Relaxed structures from a DFT study of interstitial C in SnO2 (P42/mnm)

They can include metastable forms and reference structures, such as a clean host or a free molecule. Learned potentials proposed many of the starting structures, and made any amorphous part.

A periodic cell (CO48Sn24, charge +2), relaxed in DD-RSH-CAM:
73
Lattice="9.5187 0 0 0 9.5187 0 0 0 9.6027" pbc="T T T"
Sn 4.743 0.048 0.003
O 6.194 1.496 0.004
O 1.196 1.646 0
O 3.283 3.228 0.001
O 7.952 3.47 0.003
Sn 4.775 4.657 0.001
Sn 9.487 4.789 0.001
O 6.152 6.153 0
O 1.3 6.521 0.001
O 7.921 7.94 -0.001
O 3.221 8.125 0.002
Sn 0.29 8.394 -0.001
O 8.794 1.173 1.225
O 3.793 0.954 1.606
Sn 2.364 2.429 1.629
Sn 7.152 2.432 1.587
O 5.651 3.793 1.625
O 0.978 3.952 1.579
O 3.858 5.614 1.581
O 8.613 5.755 1.608
Sn 7.021 7.089 1.618
O 5.591 8.56 1.59
Sn 2.562 7.12 1.686
O 1.029 8.49 1.825
Sn 4.791 0.044 3.209
O 6.349 1.407 3.177
O 1.406 1.512 3.19
O 3.301 3.326 3.212
O 8.107 3.331 3.192
Sn 4.776 4.733 3.225
Sn 0.032 4.802 3.204
O 1.58 6.165 3.209
O 6.23 6.189 3.227
O 3.378 8.092 3.243
O 8.027 8.143 3.155
Sn 0.038 9.515 3.219
O 3.885 0.989 4.804
O 8.686 0.969 4.801
Sn 2.379 2.403 4.802
Sn 7.199 2.395 4.806
O 5.713 3.787 4.803
O 0.934 3.853 4.802
O 3.935 5.721 4.802
O 8.669 5.769 4.802
Sn 2.416 7.135 4.802
Sn 7.159 7.181 4.802
O 0.955 8.582 4.8
O 5.741 8.666 4.804
Sn 4.79 0.043 6.399
O 6.348 1.406 6.434
O 1.407 1.509 6.414
O 3.299 3.326 6.393
O 8.109 3.33 6.419
Sn 4.776 4.733 6.38
Sn 0.032 4.802 6.4
O 1.581 6.165 6.395
O 6.231 6.189 6.376
O 3.376 8.091 6.363
O 8.029 8.144 6.449
Sn 0.042 9.512 6.38
O 1.028 8.49 7.777
Sn 2.562 7.119 7.921
O 3.793 0.954 8.002
Sn 2.364 2.427 7.975
Sn 7.15 2.433 8.023
O 5.651 3.793 7.981
O 0.978 3.952 8.025
O 3.864 5.618 8.023
O 8.612 5.754 7.996
Sn 7.02 7.089 7.984
O 5.591 8.56 8.018
O 8.794 1.175 8.389
C 9.487 0.954 9.6

A periodic cell (CO48Sn24, charge +1, atomic moments summing to 0.8 μB), relaxed in DD-RSH-CAM:
73
Lattice="9.5187 0 0 0 9.5187 0 0 0 9.6027" pbc="T T T"
C 3.75 1.122 1.103
O 8.672 0.979 1.578
Sn 7.142 2.373 1.583
Sn 2.115 2.589 1.572
O 5.593 3.771 1.581
O 0.771 3.955 1.578
O 3.823 5.689 1.583
O 8.556 5.728 1.581
Sn 2.38 7.127 1.578
Sn 7.124 7.128 1.578
O 0.957 8.607 1.569
O 5.625 8.555 1.581
O 4.149 1.307 2.202
O 6.358 1.346 3.204
O 1.466 1.456 3.153
O 3.162 3.399 3.169
O 7.975 3.367 3.177
Sn 4.734 4.754 3.183
Sn 9.461 4.804 3.204
O 1.441 6.231 3.18
O 6.189 6.226 3.189
O 3.346 8.098 3.179
O 7.981 8.119 3.181
Sn 0.001 9.514 3.179
Sn 4.977 9.318 3.345
O 3.942 0.951 4.755
O 8.685 0.976 4.79
Sn 2.383 2.374 4.77
Sn 7.145 2.38 4.786
O 0.828 3.779 4.772
O 5.592 3.772 4.769
O 3.847 5.717 4.783
O 8.622 5.715 4.787
Sn 2.381 7.138 4.783
Sn 7.177 7.099 4.801
O 0.934 8.579 4.764
O 5.747 8.521 4.936
Sn 4.718 0.047 6.374
O 1.546 1.395 6.372
O 6.259 1.415 6.38
O 3.233 3.351 6.376
O 7.969 3.365 6.381
Sn 9.512 4.738 6.379
Sn 4.752 4.755 6.378
O 6.279 6.139 6.381
O 1.449 6.184 6.377
O 8.123 8.022 6.38
O 3.28 8.086 6.38
Sn 0.021 9.515 6.379
O 5.728 8.536 7.836
O 3.863 0.922 7.963
O 8.608 0.946 7.968
Sn 2.37 2.38 7.974
Sn 7.126 2.379 7.977
O 0.822 3.782 7.983
O 5.592 3.773 7.991
O 3.837 5.698 7.97
O 8.595 5.707 7.971
Sn 2.365 7.117 7.971
Sn 7.165 7.113 7.957
O 0.94 8.597 7.995
Sn 4.899 9.331 9.416
Sn 9.447 4.798 9.55
Sn 9.511 0.005 9.573
O 6.25 1.386 9.583
O 1.373 1.537 9.566
O 3.193 3.377 9.584
O 7.968 3.356 9.583
Sn 4.737 4.761 9.577
O 1.427 6.204 9.581
O 6.189 6.222 9.57
O 3.357 7.974 9.566
O 7.977 8.117 9.581

A periodic cell (CO48Sn24), relaxed in DD-RSH-CAM:
73
Lattice="9.5187 0 0 0 9.5187 0 0 0 9.6027" pbc="T T T"
C 3.655 1.147 1.243
Sn 2.153 2.578 1.452
O 8.661 0.976 1.575
Sn 7.139 2.374 1.588
O 5.587 3.768 1.577
O 0.792 3.945 1.556
O 3.818 5.682 1.575
O 8.571 5.722 1.588
Sn 2.372 7.128 1.58
Sn 7.145 7.13 1.58
O 5.705 8.56 1.588
O 0.993 8.674 1.577
O 4.087 1.188 2.385
O 1.395 1.542 3.145
Sn 0.012 0.027 3.184
O 6.371 1.357 3.213
O 3.166 3.423 3.156
O 7.979 3.373 3.179
Sn 4.728 4.752 3.178
Sn 9.487 4.778 3.2
O 1.438 6.229 3.182
O 6.203 6.215 3.19
O 3.367 8.031 3.183
O 8.016 8.112 3.19
Sn 5.009 9.281 3.351
Sn 2.395 2.357 4.71
O 3.892 0.85 4.799
O 8.649 0.96 4.795
Sn 7.14 2.378 4.789
O 0.83 3.787 4.775
O 5.604 3.776 4.77
O 3.892 5.735 4.784
O 8.646 5.72 4.783
Sn 2.393 7.133 4.786
Sn 7.19 7.089 4.804
O 0.947 8.584 4.766
O 5.764 8.512 4.959
O 1.472 1.424 6.322
O 3.228 3.358 6.316
Sn 4.729 0.023 6.414
O 6.227 1.425 6.385
O 7.968 3.361 6.382
Sn 9.509 4.745 6.376
Sn 4.762 4.756 6.375
O 6.295 6.144 6.388
O 1.473 6.176 6.381
O 8.123 8.008 6.387
O 3.311 8.054 6.389
Sn 0.011 9.505 6.378
Sn 2.349 2.391 7.892
O 3.819 0.946 7.95
O 8.545 0.866 7.954
Sn 7.127 2.369 7.98
O 0.807 3.801 7.963
O 5.609 3.772 7.981
O 3.911 5.74 7.959
O 8.582 5.713 7.967
Sn 2.382 7.113 7.978
Sn 7.15 7.134 7.978
O 0.957 8.589 7.984
O 5.704 8.565 7.966
O 1.273 1.579 9.426
O 3.174 3.449 9.428
Sn 9.438 4.801 9.543
Sn 4.79 9.446 9.512
Sn 9.516 0.012 9.562
O 6.29 1.394 9.591
O 7.97 3.36 9.583
Sn 4.739 4.759 9.568
O 1.422 6.205 9.579
O 6.227 6.188 9.585
O 3.346 7.962 9.58
O 8.078 8.068 9.589

A periodic cell (CO48Sn24, charge +1, atomic moments summing to 0.9 μB), relaxed in DD-RSH-CAM:
73
Lattice="9.5187 0 0 0 9.5187 0 0 0 9.6027" pbc="T T T"
Sn 4.741 0.047 0.003
O 6.199 1.488 0.004
O 1.191 1.669 0
O 3.298 3.218 0.001
O 7.95 3.481 0.003
Sn 4.78 4.652 0.001
Sn 9.491 4.793 0.002
O 6.151 6.154 0
O 1.3 6.518 0.001
O 7.923 7.94 -0.001
O 3.223 8.125 0.002
O 8.797 1.179 1.219
O 3.792 0.954 1.608
Sn 2.365 2.428 1.629
Sn 7.158 2.43 1.586
O 5.663 3.792 1.623
O 0.982 3.953 1.58
O 3.856 5.606 1.579
O 8.609 5.755 1.611
Sn 7.019 7.09 1.62
O 5.59 8.559 1.588
Sn 2.563 7.116 1.684
O 1.029 8.485 1.825
Sn 0.03 0 3.215
Sn 4.791 0.043 3.209
O 6.348 1.407 3.174
O 1.409 1.516 3.189
O 3.311 3.324 3.211
O 8.109 3.333 3.191
Sn 4.776 4.731 3.225
Sn 0.032 4.801 3.205
O 1.58 6.162 3.209
O 6.215 6.187 3.226
O 3.379 8.091 3.242
O 8.009 8.145 3.155
O 3.884 0.99 4.805
O 8.684 0.974 4.8
Sn 2.38 2.402 4.802
Sn 7.202 2.394 4.805
O 5.717 3.784 4.802
O 0.943 3.856 4.802
O 3.933 5.722 4.803
O 8.667 5.767 4.804
Sn 2.415 7.136 4.802
Sn 7.152 7.176 4.802
O 0.952 8.582 4.797
O 5.738 8.667 4.804
Sn 4.79 0.043 6.4
O 6.348 1.406 6.436
O 1.409 1.517 6.415
O 3.311 3.324 6.393
O 8.11 3.331 6.42
Sn 4.776 4.731 6.381
Sn 0.033 4.801 6.401
O 1.58 6.162 6.395
O 6.214 6.186 6.378
O 3.378 8.091 6.363
O 8.007 8.143 6.448
Sn 0.032 9.515 6.381
O 1.03 8.486 7.775
Sn 2.563 7.116 7.922
O 3.792 0.953 8.003
Sn 2.366 2.428 7.975
Sn 7.156 2.431 8.024
O 5.663 3.793 7.982
O 0.983 3.953 8.025
O 3.858 5.608 8.028
O 8.61 5.755 7.996
Sn 7.019 7.089 7.982
O 5.589 8.559 8.019
O 8.796 1.184 8.395
C 9.489 0.963 9.601
Sn 0.292 8.401 9.6
